Crystal record: Lu2HfN2S2 (I4/mmm)

This crystal was derived from La2HfN2S2 (I4/mmm) by replacing La by Ce, then replacing Ce by Lu.

How was it computed?
We optimised the atoms and lattice with plane-wave PBEsol in VASP, keeping the symmetry. We then ran the hybrid HSE06 (VASP) and r2SCAN (VASP) on the result. For comparison we relaxed it with the machine-learned potential MACE-MPA-0.

Computing times, on virtual CPUs of a shared Intel Xeon server
Method | k-points | One run
PBEsol (VASP) | 10×10×10 | 76 s on 8 CPUs
r2SCAN (VASP) | 10×10×10 | 2.9 min on 4 CPUs
rMS-RPBEl (VASP) | 10×10×10 | 2.7 min on 4 CPUs
HSE06 (VASP) | 5×5×5 | 35 min on 16 CPUs
MACE-MPA-0 | n/a | under 1 s on 1 CPU
One run is the wall time to compute the 7-atom cell from scratch, at fixed geometry with those k-points, plus any analysis of its bands, orbitals and charges, which differs between methods.

A machine-learned potential finds that this structure, once disturbed, distorts and gains at least 145 meV per atom. The formation energy's elemental references include the S8 molecule.

Where are the atoms?
data_Lu2HfN2S2
_symmetry_space_group_name_H-M 'I4/mmm'
_symmetry_Int_Tables_number 139
_cell_length_a 4.098
_cell_length_b 4.098
_cell_length_c 13.623
_cell_angle_alpha 90
_cell_angle_beta 90
_cell_angle_gamma 90
loop_
_atom_site_label
_atom_site_fract_x
_atom_site_fract_y
_atom_site_fract_z
N1 0 0.5 0
S1 0 0 0.1855
Lu1 0 0 0.3845
Hf1 0 0 0

What is known of its stability?
At 0 K, MACE-MPA-0 finds it unstable against strain.

What does the calculation predict?
Property | Method and value
Band gap (eV) | PBEsol gives 0.60, HSE06 gives 1.77, r2SCAN gives 1.12
Formation energy (eV/atom) | PBEsol gives −1.734, MACE-MPA-0 gives −1.736
Volume per atom (Å³) | PBEsol gives 16.34, MACE-MPA-0 gives 16.47
Harmonic-mean electron mass (m_e) | r2SCAN gives 0.260
Harmonic-mean hole mass (m_e) | r2SCAN gives 0.36

In PBEsol the gap is direct; the valence edge is mainly N p; the conduction edge is mainly Hf d and Lu d.